Relaxed structures: AuAg

Films of AuAg with (110) faces were cut to different thicknesses. Each has the bulk's composition, and bare surfaces. Indices refer to the conventional cell of the ordered crystal (P4/mmm). On the cubic axes of the simpler crystal in which Ag and Au aren't told apart, (110) is of the type {100}. The in-plane lattice was held at the bulk's, and all atoms relaxed.

The (110) surface of AuAg (P4/mmm), 4.1 Å film, relaxed in PBE (GPAW) (doubtful):
4
Lattice="4.1907 0 0 0 4.1389 0 0 0 15.0576" pbc="T T F"
Ag 2.095 0 6.495
Au 0 2.069 6.542
Au 0 0 8.516
Ag 2.095 2.069 8.562

The (110) surface of AuAg (P4/mmm), 6.2 Å film, relaxed in PBE (GPAW) (doubtful):
6
Lattice="4.1907 0 0 0 4.1389 0 0 0 17.1152" pbc="T T F"
Ag 2.095 0 6.478
Au 0 2.069 6.551
Au 0 0 8.558
Ag 2.095 2.069 8.558
Ag 2.095 0 10.638
Au 0 2.069 10.564

The (110) surface of AuAg (P4/mmm), 8.2 Å film, relaxed in PBE (GPAW) (doubtful):
8
Lattice="4.1907 0 0 0 4.1389 0 0 0 19.1728" pbc="T T F"
Ag 2.095 0 6.46
Au 0 2.069 6.542
Au 0 0 8.545
Ag 2.095 2.069 8.553
Ag 2.095 0 10.619
Au 0 2.069 10.628
Au 0 0 12.631
Ag 2.095 2.069 12.713

The (110) surface of AuAg (P4/mmm), 10.3 Å film, relaxed in PBE (GPAW) (doubtful):
10
Lattice="4.1907 0 0 0 4.1389 0 0 0 21.2304" pbc="T T F"
Ag 2.095 0 6.462
Au 0 2.069 6.543
Au 0 0 8.546
Ag 2.095 2.069 8.538
Ag 2.095 0 10.615
Au 0 2.069 10.615
Au 0 0 12.684
Ag 2.095 2.069 12.692
Au 0 2.069 14.688
Ag 2.095 0 14.769
